VInO3 (P63/mmc)

This crystal was modelled from VGaO3 (P63/mmc) by replacing Ga by In.

How was it computed?
The geometry is from r2SCAN (VASP, 520 eV cutoff) under symmetry constraints. Single-point runs followed with the hybrid HSE06 (VASP). Values from PBEsol (VASP) follow a separate relaxation.

Computing times, on virtual CPUs of a shared Intel Xeon server
Method | k-points | One run
r2SCAN (VASP) | 11×11×3 | 3.2 min on 6 CPUs
PBEsol (VASP) | 11×11×3 | 4.6 min on 1 CPU
r2SCAN+rVV10 (VASP) | 11×11×3 | 14 min on 2 CPUs
v2-sregTM (VASP) | 11×11×3 | 5.6 min on 2 CPUs
HSE06 (VASP) | 6×6×2 | 31 min on 16 CPUs
One run is the wall time to compute the 10-atom cell from scratch, at fixed geometry with those k-points, plus any analysis of its bands, orbitals and charges, which differs between methods.

A machine-learned potential finds that this structure, once disturbed, distorts and gains at least 85 meV per atom. Optical values are for the mean permittivity over polarisations, from direct transitions, broadened by 0.1 eV or more, and lack excitons, local fields and phonons. They have a k-mesh of their own (16×16×4), which can leave them a few per cent off. The onset of absorption is not the band gap. In tests on known crystals, it was typically 23% too low in PBEsol and 8% too low in r2SCAN. Where d or f shells are partly filled, semilocal DFT can put their empty levels several eV too low, or make an insulator a metal, and the spectrum is then far off. The spins were started parallel, and another order may lie lower.

Where are the atoms?
The crystal is hexagonal (P63/mmc). Its primitive cell in extended XYZ format, in Å:
10
Lattice="3.4469 0 0 -1.7234 2.9851 0 0 0 11.9628" pbc="T T T"
O 0 0 2.991
O 0 0 8.972
O 0 1.99 0.834
O 1.723 0.995 11.129
O 1.723 0.995 6.816
O 0 1.99 5.147
V 0 0 0
V 0 0 5.981
In 0 1.99 2.991
In 1.723 0.995 8.972

What does the calculation predict?
Property | r2SCAN | HSE06 | PBEsol
Band gap (eV) | 0.65 | 2.54 | 0.00
Formation energy (eV/atom) | −1.974 | n/a | −1.658
Spin moment per atom (μB) | 0.40 | 0.40 | 0.40
Volume per atom (Å³) | 12.31 | n/a | 12.14
Onset of strong absorption (10 per μm), in eV | 2.64 | n/a | n/a

In r2SCAN the valence edge is mainly V d; the conduction edge is mainly V d. The Bethe-Salpeter method HSE06+BSE in the program VASP has no result, as its attraction between an electron and a hole came out nearly as large as the gap, or larger. PBEsol+DMFT in the program w2dynamics has no result, as its Monte Carlo chains stayed in different states.

What is known of its stability?
At 0 K, the machine-learned potential MACE-MPA-0 finds it unstable, with imaginary vibration at the zone centre (down to 156i cm⁻¹).